Relaxed structures: Ge3N4

In Ge3N4, one Ge atom in 12 (4-fold site) was replaced by Fe, Co or Zn. All runs used one cell of 28 atoms, in which the atoms and the lattice relaxed.

Fe substituting for Ge (4-fold site) in Ge3N4 (I41/amd), 1 in 12, spin-polarized, relaxed in r2SCAN (VASP):
{"group": "P-4m2", "cell": {"a": 5.822, "c": 8.253}, "sites": [["Fe", "1d", 0, 0, 0.5], ["Ge", "1b", 0.5, 0.5, 0], ["Ge", "2g", 0, 0.5, 0.749], ["Ge", "4j", 0, 0.2508, 0.1244], ["Ge", "4k", 0.2509, 0.5, 0.3738], ["N", "4j", 0, 0.2342, 0.8832], ["N", "4j", 0, 0.2682, 0.3641], ["N", "4k", 0.2354, 0.5, 0.1318], ["N", "4k", 0.2664, 0.5, 0.6167]]}

Fe substituting for Ge (4-fold site) in Ge3N4 (I41/amd), 1 in 12, spin-polarized, relaxed in PBEsol (VASP):
{"group": "P-4m2", "cell": {"a": 5.821, "c": 8.247}, "sites": [["Fe", "1d", 0, 0, 0.5], ["Ge", "1b", 0.5, 0.5, 0], ["Ge", "2g", 0, 0.5, 0.7487], ["Ge", "4j", 0, 0.2504, 0.1247], ["Ge", "4k", 0.2506, 0.5, 0.3744], ["N", "4j", 0, 0.2345, 0.8833], ["N", "4j", 0, 0.2652, 0.3659], ["N", "4k", 0.2351, 0.5, 0.1324], ["N", "4k", 0.2666, 0.5, 0.6169]]}

Fe substituting for Ge (4-fold site) in Ge3N4 (I41/amd), 1 in 12, spin-polarized, relaxed in vdW-DF2 (VASP):
{"group": "P-4m2", "cell": {"a": 6.018, "c": 8.521}, "sites": [["Fe", "1d", 0, 0, 0.5], ["Ge", "1b", 0.5, 0.5, 0], ["Ge", "2g", 0, 0.5, 0.7489], ["Ge", "4j", 0, 0.2502, 0.125], ["Ge", "4k", 0.2503, 0.5, 0.3744], ["N", "4j", 0, 0.2332, 0.884], ["N", "4j", 0, 0.2657, 0.3659], ["N", "4k", 0.2339, 0.5, 0.1329], ["N", "4k", 0.2678, 0.5, 0.6164]]}

Co substituting for Ge (4-fold site) in Ge3N4 (I41/amd), 1 in 12, spin-polarized, relaxed in r2SCAN (VASP):
{"group": "P-4m2", "cell": {"a": 5.821, "c": 8.235}, "sites": [["Co", "1d", 0, 0, 0.5], ["Ge", "1b", 0.5, 0.5, 0], ["Ge", "2g", 0, 0.5, 0.7489], ["Ge", "4j", 0, 0.2501, 0.1249], ["Ge", "4k", 0.2498, 0.5, 0.3745], ["N", "4j", 0, 0.2344, 0.8833], ["N", "4j", 0, 0.2665, 0.3655], ["N", "4k", 0.2349, 0.5, 0.1321], ["N", "4k", 0.2665, 0.5, 0.617]]}

Co substituting for Ge (4-fold site) in Ge3N4 (I41/amd), 1 in 12, spin-polarized, relaxed in PBEsol (VASP) (doubtful):
{"group": "P-4m2", "cell": {"a": 5.816, "c": 8.227}, "sites": [["Co", "1d", 0, 0, 0.5], ["Ge", "1b", 0.5, 0.5, 0], ["Ge", "2g", 0, 0.5, 0.7485], ["Ge", "4j", 0, 0.2497, 0.1254], ["Ge", "4k", 0.2502, 0.5, 0.3755], ["N", "4j", 0, 0.2345, 0.8832], ["N", "4j", 0, 0.264, 0.3688], ["N", "4k", 0.2344, 0.5, 0.1326], ["N", "4k", 0.2672, 0.5, 0.6174]]}

Co substituting for Ge (4-fold site) in Ge3N4 (I41/amd), 1 in 12, spin-polarized, relaxed in vdW-DF2 (VASP) (doubtful):
{"group": "P-4m2", "cell": {"a": 6.015, "c": 8.498}, "sites": [["Co", "1d", 0, 0, 0.5], ["Ge", "1b", 0.5, 0.5, 0], ["Ge", "2g", 0, 0.5, 0.7486], ["Ge", "4j", 0, 0.2497, 0.1255], ["Ge", "4k", 0.25, 0.5, 0.3756], ["N", "4j", 0, 0.233, 0.8837], ["N", "4j", 0, 0.266, 0.3688], ["N", "4k", 0.2331, 0.5, 0.1331], ["N", "4k", 0.2685, 0.5, 0.6169]]}

Zn substituting for Ge (4-fold site) in Ge3N4 (I41/amd), 1 in 12, spin-polarized, relaxed in r2SCAN (VASP):
{"group": "P-4m2", "cell": {"a": 5.832, "c": 8.287}, "sites": [["Ge", "1b", 0.5, 0.5, 0], ["Ge", "2g", 0, 0.5, 0.7484], ["Ge", "4j", 0, 0.2521, 0.1245], ["Ge", "4k", 0.2494, 0.5, 0.3723], ["N", "4j", 0, 0.2343, 0.8831], ["N", "4j", 0, 0.2744, 0.3592], ["N", "4k", 0.2371, 0.5, 0.1297], ["N", "4k", 0.2661, 0.5, 0.6164], ["Zn", "1d", 0, 0, 0.5]]}

Zn substituting for Ge (4-fold site) in Ge3N4 (I41/amd), 1 in 12, spin-polarized, relaxed in PBEsol (VASP) (doubtful):
{"group": "P-4m2", "cell": {"a": 5.834, "c": 8.289}, "sites": [["Ge", "1b", 0.5, 0.5, 0], ["Ge", "2g", 0, 0.5, 0.7485], ["Ge", "4j", 0, 0.2522, 0.1247], ["Ge", "4k", 0.2494, 0.5, 0.3724], ["N", "4j", 0, 0.2343, 0.883], ["N", "4j", 0, 0.2737, 0.3597], ["N", "4k", 0.2371, 0.5, 0.1298], ["N", "4k", 0.2661, 0.5, 0.6165], ["Zn", "1d", 0, 0, 0.5]]}

Zn substituting for Ge (4-fold site) in Ge3N4 (I41/amd), 1 in 12, spin-polarized, relaxed in vdW-DF2 (VASP):
{"group": "P-4m2", "cell": {"a": 6.034, "c": 8.573}, "sites": [["Ge", "1b", 0.5, 0.5, 0], ["Ge", "2g", 0, 0.5, 0.7487], ["Ge", "4j", 0, 0.2523, 0.1248], ["Ge", "4k", 0.2484, 0.5, 0.3719], ["N", "4j", 0, 0.233, 0.8837], ["N", "4j", 0, 0.2752, 0.3582], ["N", "4k", 0.2366, 0.5, 0.13], ["N", "4k", 0.2671, 0.5, 0.6159], ["Zn", "1d", 0, 0, 0.5]]}
